Crystal record: Pb2SbCl (Pmn21)

This crystal was built from Pb2PCl (Pmn21; itself made from GeS by substitution) by replacing P by Sb.

rev-vdW-DF2: plane-wave DFT (VASP), gave the structure

Computing times, on virtual CPUs of a shared server
Method | k-points | One run
rev-vdW-DF2 (VASP) | 8×4×10 | 3.4 min on 8 CPUs
rSCAN (VASP) | 8×4×10 | 3.6 min on 12 CPUs
HSE06 (VASP) | 5×2×5 | 7.2 min on 16 CPUs
One run is the wall time to compute the 8-atom cell from scratch, at fixed geometry with those k-points, plus any analysis of its bands, orbitals and charges, which differs between methods.

A machine-learned potential finds that this structure, once disturbed, distorts and gains at least 16 meV per atom.

Property | rev-vdW-DF2
Formation energy (eV/atom) | −0.409
Volume per atom (Å³) | 31.21

It has no band gap in rev-vdW-DF2. Local-orbital rev-vdW-DF2 in the program CP2K has no result, as its relaxation didn't settle in 14 steps.

The crystal is orthorhombic (Pmn21). Its primitive cell in JSON:
{"lattice_angstrom": [[4.728, 0.0, 0.0], [0.0, 12.4916, 0.0], [0.0, 0.0, 4.2279]], "species": ["Sb", "Sb", "Cl", "Cl", "Pb", "Pb", "Pb", "Pb"], "fractional": [[0.0, 0.1555, 0.5221], [0.5, 0.8445, 0.0221], [0.5, 0.3997, 0.4305], [0.0, 0.6003, 0.9305], [0.0, 0.9037, 0.5198], [0.5, 0.6544, 0.5276], [0.5, 0.0963, 0.0198], [0.0, 0.3456, 0.0276]]}